Relaxed structures: SiP2O7

One point defect at a time was put into SiP2O7: O vacancy (site 2 of 4); O vacancy (site 3 of 4); O interstitial. The perfect cell has 40 atoms. Its lattice was held, and the atoms relaxed.

SiP2O7 (P21/c), relaxed in HSE06:
{"group": "P2_1/c", "cell": {"a": 4.305, "b": 7.16, "c": 6.299, "beta": 103.65}, "sites": [["O", "2d", 0.5, 0, 0.5], ["O", "4e", 0.152, 0.5103, 0.2645], ["O", "4e", 0.2359, 0.2078, 0.0919], ["O", "4e", 0.3091, 0.6424, 0.6401], ["P", "4e", 0.3881, 0.1116, 0.6835], ["Si", "2a", 0, 0, 0]]}

SiP2O7 (P21/c), relaxed in r2SCAN+D3(BJ)-ATM:
{"group": "P2_1/c", "cell": {"a": 4.301, "b": 7.141, "c": 6.282, "beta": 103.85}, "sites": [["O", "2d", 0.5, 0, 0.5], ["O", "4e", 0.1481, 0.5109, 0.2617], ["O", "4e", 0.2358, 0.2066, 0.0909], ["O", "4e", 0.3107, 0.6437, 0.6385], ["P", "4e", 0.3866, 0.1118, 0.6832], ["Si", "2a", 0, 0, 0]]}

A neutral O vacancy (site 2 of 4) in SiP2O7 (P21/c), 40-atom cell, relaxed in HSE06 (doubtful: the result may have an error that comes from the set-up or the analysis):
39
Lattice="2.8167 0 6.1226 0 7.1598 0 -5.7933 0 6.1195" pbc="T T T"
O -0.983 7.077 1.444
O 0.272 3.524 1.643
O -1.866 4.62 2.199
O -1.641 2.1 2.461
O 1.389 0.007 3.077
Si -0.722 3.648 3.089
O 0.113 5.078 3.667
O 0.353 2.545 3.937
P -3.627 6.365 4.155
P 0.484 6.456 4.294
O -1.765 3.65 4.5
P -2.879 2.755 4.996
P 1.417 2.787 4.995
O -2.506 6.172 5.187
O 1.681 6.167 5.264
O -2.297 1.451 5.505
O 1.946 1.502 5.56
O -3.62 3.526 6.145
O 0.666 3.594 6.12
Si -1.555 7.135 6.228
O -4.871 5.654 6.642
O -0.645 5.662 6.692
O -0.332 0.971 6.889
O -4.666 1.012 6.956
P -4.375 4.373 7.248
P -0.088 4.37 7.249
O -2.522 7.093 7.598
O -1.211 3.483 7.75
P 0.695 0.8 8.024
P -3.689 0.799 8.101
O -3.325 4.605 8.315
O -3.122 2.1 8.614
O -0.098 0.007 9.13
Si -2.236 3.564 9.184
O -1.318 5.054 9.759
O -1.118 2.537 10.053
O -3.244 3.662 10.613
O -1.933 0.069 10.8
Si -2.98 7.141 12.219

A neutral O vacancy (site 2 of 4) in SiP2O7 (P21/c), 40-atom cell, relaxed in PBEsol (doubtful: the result may have an error that comes from the set-up or the analysis):
39
Lattice="2.8196 0 6.1261 0 7.1748 0 -5.8149 0 6.1303" pbc="T T T"
O -0.972 7.089 1.464
O 0.26 3.525 1.632
O -1.876 4.645 2.214
O -1.652 2.121 2.469
O 1.392 0.005 3.08
Si -0.732 3.648 3.092
O 0.113 5.079 3.675
O 0.349 2.531 3.931
P -3.646 6.375 4.163
P 0.471 6.468 4.308
O -1.766 3.666 4.521
P -2.891 2.757 5
P 1.421 2.789 4.995
O -2.522 6.162 5.202
O 1.676 6.166 5.283
O -2.31 1.439 5.503
O 1.945 1.493 5.566
O 0.664 3.6 6.126
O -3.638 3.53 6.156
Si -1.557 7.151 6.226
O -4.885 5.678 6.645
O -0.646 5.685 6.698
O -0.332 0.993 6.885
O -4.68 1.029 6.953
P -4.398 4.386 7.261
P -0.097 4.38 7.259
O -2.52 7.105 7.617
O -1.233 3.481 7.744
P 0.696 0.807 8.029
P -3.702 0.803 8.11
O -3.344 4.634 8.336
O -3.146 2.119 8.627
O -0.105 0.01 9.139
Si -2.252 3.573 9.194
O -1.327 5.051 9.764
O -1.131 2.527 10.052
O -3.254 3.68 10.638
O -1.962 0.077 10.795
Si -2.997 7.157 12.234

A neutral O vacancy (site 2 of 4) in SiP2O7 (P21/c), 40-atom cell, relaxed in r2SCAN (doubtful: the result may have an error that comes from the set-up or the analysis):
39
Lattice="2.8114 0 6.1113 0 7.1558 0 -5.8023 0 6.1174" pbc="T T T"
O -0.975 7.073 1.455
O 0.263 3.519 1.629
O -1.875 4.622 2.204
O -1.644 2.106 2.463
O 1.391 0.003 3.07
Si -0.729 3.639 3.083
O 0.11 5.07 3.66
O 0.354 2.536 3.926
P -3.639 6.36 4.152
P 0.473 6.452 4.285
O -1.764 3.651 4.506
P -2.883 2.752 4.993
P 1.417 2.785 4.987
O -2.525 6.157 5.192
O 1.666 6.16 5.264
O -2.304 1.444 5.498
O 1.945 1.498 5.553
O -3.629 3.524 6.14
O 0.66 3.591 6.111
Si -1.558 7.131 6.217
O -4.882 5.657 6.633
O -0.653 5.663 6.685
O -4.667 1.017 6.944
O -0.332 0.978 6.876
P -4.39 4.372 7.241
P -0.099 4.367 7.238
O -2.519 7.089 7.599
O -1.228 3.476 7.73
P 0.692 0.801 8.015
P -3.693 0.8 8.094
O -3.342 4.611 8.312
O -3.135 2.106 8.609
O -0.104 0.008 9.12
Si -2.248 3.564 9.174
O -1.329 5.045 9.741
O -1.125 2.53 10.034
O -3.251 3.666 10.611
O -1.957 0.071 10.774
Si -2.995 7.138 12.205

A neutral O vacancy (site 2 of 4) in SiP2O7 (P21/c), 40-atom cell, relaxed in r2SCAN+D3(BJ)-ATM (doubtful: the result may have an error that comes from the set-up or the analysis):
39
Lattice="2.8045 0 6.0959 0 7.1408 0 -5.7967 0 6.1061" pbc="T T T"
O -0.969 7.059 1.457
O 0.257 3.51 1.621
O -1.877 4.615 2.203
O -1.642 2.106 2.462
O 1.385 0.004 3.063
Si -0.731 3.63 3.076
O 0.108 5.058 3.649
O 0.353 2.527 3.914
P -3.637 6.346 4.143
P 0.466 6.439 4.275
O -1.76 3.645 4.502
P -2.88 2.746 4.983
P 1.415 2.78 4.976
O -2.528 6.139 5.185
O 1.656 6.145 5.255
O -2.302 1.437 5.486
O 1.941 1.493 5.542
O -3.628 3.515 6.128
O 0.657 3.584 6.097
Si -1.557 7.116 6.202
O -4.879 5.647 6.616
O -0.655 5.654 6.668
O -4.66 1.017 6.926
O -0.332 0.98 6.859
P -4.389 4.363 7.225
P -0.105 4.357 7.221
O -2.514 7.074 7.588
O -1.234 3.466 7.707
P 0.689 0.8 7.997
P -3.69 0.798 8.078
O -3.344 4.605 8.297
O -3.136 2.104 8.593
O -0.106 0.008 9.1
Si -2.249 3.557 9.153
O -1.332 5.032 9.716
O -1.126 2.521 10.008
O -3.247 3.661 10.593
O -1.965 0.072 10.743
Si -2.996 7.124 12.178

A neutral O vacancy (site 3 of 4) in SiP2O7 (P21/c), 40-atom cell, relaxed in HSE06 (doubtful: the result may have an error that comes from the set-up or the analysis):
39
Lattice="2.8167 0 6.1226 0 7.1598 0 -5.7933 0 6.1195" pbc="T T T"
O -0.998 7.052 1.45
O 0.26 3.545 1.671
O -1.839 4.569 2.232
O -1.647 2.019 2.489
Si -0.848 3.379 2.995
O 0.374 2.645 3.918
P 0.64 6.24 4.143
P -3.66 6.344 4.195
O -1.745 3.651 4.473
O -0.472 0.061 4.69
P -2.897 2.791 5.005
P 1.422 2.808 5.008
O -2.607 6.123 5.261
O 1.713 6.177 5.278
O -2.361 1.5 5.54
O 1.927 1.523 5.58
Si -1.48 0.008 6.085
O -3.639 3.588 6.137
O 0.67 3.609 6.128
O -4.904 5.679 6.685
O -0.594 5.69 6.727
O -4.683 1.033 6.972
O -0.366 1.022 6.973
P -4.389 4.403 7.263
P -0.08 4.395 7.26
O -2.492 7.116 7.531
O -1.21 3.514 7.746
P 0.65 0.716 8.038
P -3.633 0.814 8.061
O -3.354 4.629 8.341
O -3.099 2.142 8.566
O -4.338 0.114 9.228
Si -2.24 3.575 9.174
O -0.091 7.122 9.173
O -1.357 5.054 9.754
O -1.115 2.565 10.045
O -3.238 3.669 10.621
O -1.952 0.089 10.801
Si -2.98 0.008 12.226

A neutral O vacancy (site 3 of 4) in SiP2O7 (P21/c), 40-atom cell, relaxed in PBEsol (doubtful: the result may have an error that comes from the set-up or the analysis):
39
Lattice="2.8196 0 6.1261 0 7.1748 0 -5.8149 0 6.1303" pbc="T T T"
O -0.991 7.061 1.463
O 0.25 3.547 1.656
O -1.847 4.602 2.249
O -1.657 2.04 2.495
Si -0.845 3.405 3.005
O 0.378 2.636 3.913
P 0.628 6.232 4.14
P -3.678 6.356 4.203
O -1.74 3.672 4.497
O -0.49 0.056 4.677
P -2.903 2.795 5.01
P 1.429 2.809 5.014
O -2.626 6.121 5.281
O 1.707 6.164 5.286
O -2.374 1.491 5.547
O 1.921 1.509 5.585
Si -1.489 0.006 6.092
O -3.65 3.596 6.148
O 0.67 3.615 6.138
O -4.917 5.703 6.691
O -0.598 5.715 6.734
O -4.7 1.049 6.966
O -0.37 1.041 6.966
P -4.409 4.416 7.276
P -0.089 4.408 7.273
O -2.494 7.123 7.555
O -1.23 3.514 7.742
P 0.65 0.725 8.042
P -3.65 0.815 8.068
O -3.375 4.655 8.369
O -3.125 2.156 8.581
O -4.366 0.109 9.239
Si -2.253 3.581 9.187
O -0.098 7.141 9.183
O -1.361 5.051 9.76
O -1.122 2.555 10.045
O -3.24 3.682 10.652
O -1.983 0.095 10.794
Si -3.002 0.005 12.237

A neutral O vacancy (site 3 of 4) in SiP2O7 (P21/c), 40-atom cell, relaxed in r2SCAN (doubtful: the result may have an error that comes from the set-up or the analysis):
39
Lattice="2.8114 0 6.1113 0 7.1558 0 -5.8023 0 6.1174" pbc="T T T"
O -0.994 7.048 1.456
O 0.251 3.541 1.655
O -1.847 4.578 2.239
O -1.647 2.027 2.49
Si -0.845 3.389 2.996
O 0.379 2.641 3.907
P 0.625 6.227 4.131
P -3.67 6.341 4.191
O -1.74 3.655 4.483
O -0.487 0.06 4.672
P -2.897 2.79 5.004
P 1.424 2.805 5.003
O -2.624 6.116 5.265
O 1.698 6.159 5.27
O -2.367 1.494 5.539
O 1.919 1.512 5.569
Si -1.488 0.007 6.08
O -3.645 3.588 6.133
O 0.668 3.604 6.124
O -4.912 5.682 6.677
O -0.603 5.692 6.716
O -4.687 1.038 6.957
O -0.369 1.028 6.957
P -4.402 4.402 7.256
P -0.09 4.394 7.251
O -2.494 7.107 7.537
O -1.225 3.509 7.727
P 0.647 0.721 8.028
P -3.642 0.812 8.054
O -3.37 4.631 8.342
O -3.113 2.143 8.564
O -4.358 0.11 9.218
Si -2.249 3.572 9.165
O -0.099 7.122 9.162
O -1.365 5.046 9.738
O -1.116 2.558 10.026
O -3.237 3.667 10.624
O -1.977 0.09 10.774
Si -2.997 0.006 12.209

A neutral O vacancy (site 3 of 4) in SiP2O7 (P21/c), 40-atom cell, relaxed in r2SCAN+D3(BJ)-ATM (doubtful: the result may have an error that comes from the set-up or the analysis):
39
Lattice="2.8045 0 6.0959 0 7.1408 0 -5.7967 0 6.1061" pbc="T T T"
O -0.99 7.032 1.456
O 0.246 3.534 1.645
O -1.848 4.574 2.239
O -1.644 2.027 2.488
Si -0.842 3.389 2.992
O 0.382 2.635 3.895
P 0.617 6.208 4.117
P -3.669 6.329 4.181
O -1.733 3.651 4.481
O -0.494 0.057 4.654
P -2.891 2.785 4.994
P 1.423 2.799 4.993
O -2.627 6.101 5.258
O 1.689 6.138 5.257
O -2.365 1.489 5.529
O 1.911 1.503 5.556
Si -1.488 0.007 6.067
O -3.641 3.58 6.122
O 0.666 3.596 6.112
O -4.908 5.673 6.66
O -0.605 5.682 6.698
O -4.681 1.038 6.939
O -0.369 1.029 6.938
P -4.4 4.394 7.241
P -0.095 4.385 7.234
O -2.49 7.091 7.526
O -1.231 3.5 7.705
P 0.645 0.722 8.009
P -3.641 0.809 8.038
O -3.373 4.624 8.329
O -3.114 2.138 8.551
Si -2.249 3.564 9.147
O -0.103 7.109 9.141
O -4.362 0.104 9.196
O -1.366 5.033 9.713
O -1.114 2.55 10
O -3.23 3.659 10.609
O -1.985 0.091 10.743
Si -3.001 0.004 12.18

A neutral O interstitial in SiP2O7 (P21/c), 40-atom cell, relaxed in HSE06:
41
Lattice="2.8167 0 6.1226 0 7.1598 0 -5.7933 0 6.1195" pbc="T T T"
Si -0.005 7.113 0.016
O -0.995 7.067 1.469
O 0.312 3.507 1.587
O -1.777 4.645 2.075
O -1.546 2.232 2.261
Si -0.733 3.6 2.99
O 1.41 7.11 3.068
O -2.644 0.408 3.259
O 0.137 5.029 3.637
O 0.277 2.479 3.892
P 0.678 6.307 4.207
P -3.509 6.7 4.186
O -1.833 3.659 4.368
O -0.432 0.038 4.727
P 1.278 2.666 5.018
P -2.896 2.772 4.983
O 1.737 6.064 5.267
O -2.602 6.197 5.269
O 1.811 1.38 5.596
O -2.302 1.529 5.607
O 0.496 3.48 6.098
O -3.567 3.597 6.132
Si -1.452 7.132 6.159
O -0.645 5.616 6.633
O -4.874 5.692 6.696
O -4.699 1.01 6.982
O -0.384 0.967 7.049
P -4.353 4.384 7.23
P -0.114 4.355 7.263
O -2.513 7.06 7.551
O -1.2 3.497 7.871
P -3.658 0.745 8.049
P 0.759 0.889 8.023
O -3.351 4.562 8.343
O -3.138 2.036 8.61
Si -2.331 3.434 9.236
O -1.021 5.635 9.245
O -1.17 2.427 10.114
O -1.721 4.777 10.105
O -3.361 3.484 10.655
O -1.972 0.13 10.816

A neutral O interstitial in SiP2O7 (P21/c), 40-atom cell, relaxed in PBEsol:
41
Lattice="2.8196 0 6.1261 0 7.1748 0 -5.8149 0 6.1303" pbc="T T T"
Si -0.007 7.128 0.015
O -0.99 7.072 1.485
O 0.311 3.504 1.574
O -1.773 4.672 2.076
O -1.56 2.25 2.255
Si -0.733 3.606 2.989
O 1.409 7.126 3.07
O -2.649 0.414 3.273
O 0.14 5.026 3.64
O 0.28 2.468 3.88
P 0.672 6.317 4.214
P -3.531 6.708 4.191
O -1.834 3.672 4.376
O -0.448 0.047 4.72
P 1.278 2.668 5.021
P -2.905 2.775 4.988
O 1.737 6.057 5.282
O -2.622 6.191 5.282
O 1.803 1.369 5.604
O -2.317 1.52 5.62
O 0.475 3.482 6.098
O -3.561 3.609 6.152
Si -1.467 7.149 6.162
O -0.649 5.635 6.629
O -4.885 5.716 6.708
O -4.72 1.03 6.98
O -0.397 0.982 7.049
P -4.367 4.398 7.247
P -0.124 4.368 7.275
O -2.521 7.066 7.571
O -1.216 3.498 7.88
P 0.756 0.891 8.026
P -3.676 0.75 8.056
O -3.367 4.592 8.375
O -3.162 2.052 8.623
O -1.028 5.648 9.226
Si -2.345 3.443 9.255
O -1.188 2.415 10.126
O -1.716 4.784 10.133
O -3.37 3.502 10.689
O -2.006 0.133 10.812

A neutral O interstitial in SiP2O7 (P21/c), 40-atom cell, relaxed in r2SCAN:
41
Lattice="2.8114 0 6.1113 0 7.1558 0 -5.8023 0 6.1174" pbc="T T T"
Si -0.006 7.108 0.016
O -0.988 7.06 1.481
O 0.31 3.501 1.571
O -1.778 4.649 2.068
O -1.553 2.236 2.258
Si -0.734 3.598 2.981
O 1.409 7.106 3.063
O -2.65 0.412 3.264
O 0.136 5.019 3.626
O 0.279 2.469 3.875
P 0.67 6.301 4.199
P -3.525 6.694 4.18
O -1.832 3.665 4.365
O -0.444 0.039 4.711
P 1.273 2.66 5.01
P -2.894 2.773 4.982
O 1.726 6.05 5.266
O -2.62 6.19 5.268
O 1.803 1.37 5.587
O -2.3 1.529 5.608
O 0.477 3.469 6.085
O -3.559 3.601 6.135
Si -1.461 7.128 6.149
O -0.657 5.611 6.616
O -4.879 5.695 6.692
O -4.704 1.018 6.97
O -0.387 0.965 7.036
P -4.361 4.384 7.226
P -0.127 4.351 7.25
O -2.517 7.055 7.55
O -1.213 3.492 7.863
P -3.666 0.747 8.042
P 0.754 0.886 8.015
O -3.365 4.569 8.349
O -3.15 2.04 8.607
Si -2.342 3.433 9.233
O -1.032 5.637 9.214
O -1.178 2.423 10.106
O -1.733 4.775 10.111
O -3.369 3.484 10.66
O -1.998 0.132 10.791

A neutral O interstitial in SiP2O7 (P21/c), 40-atom cell, relaxed in r2SCAN+D3(BJ)-ATM:
41
Lattice="2.8045 0 6.0959 0 7.1408 0 -5.7967 0 6.1061" pbc="T T T"
Si -0.006 7.094 0.015
O -0.983 7.044 1.484
O 0.307 3.492 1.561
O -1.777 4.643 2.064
O -1.553 2.234 2.252
Si -0.733 3.59 2.972
O 1.405 7.09 3.055
O -2.648 0.414 3.26
O 0.135 5.005 3.616
O 0.281 2.461 3.861
P 0.666 6.287 4.189
P -3.526 6.679 4.169
O -1.827 3.658 4.358
O -0.449 0.039 4.695
P 1.27 2.653 4.998
P -2.889 2.768 4.974
O 1.718 6.033 5.257
O -2.623 6.173 5.257
O 1.796 1.363 5.575
O -2.297 1.524 5.599
O 0.469 3.459 6.07
O -3.55 3.596 6.126
Si -1.464 7.113 6.134
O -0.662 5.599 6.596
O -4.873 5.686 6.678
O -4.7 1.02 6.953
O -0.388 0.963 7.018
P -0.132 4.341 7.233
P -4.356 4.377 7.213
O -2.516 7.039 7.536
O -1.218 3.482 7.845
P -3.664 0.746 8.025
P 0.75 0.883 7.997
O -3.365 4.563 8.338
O -3.15 2.038 8.591
Si -2.342 3.426 9.216
O -1.038 5.626 9.185
O -1.181 2.416 10.085
O -1.728 4.765 10.091
O -3.365 3.478 10.645
O -2.006 0.133 10.762
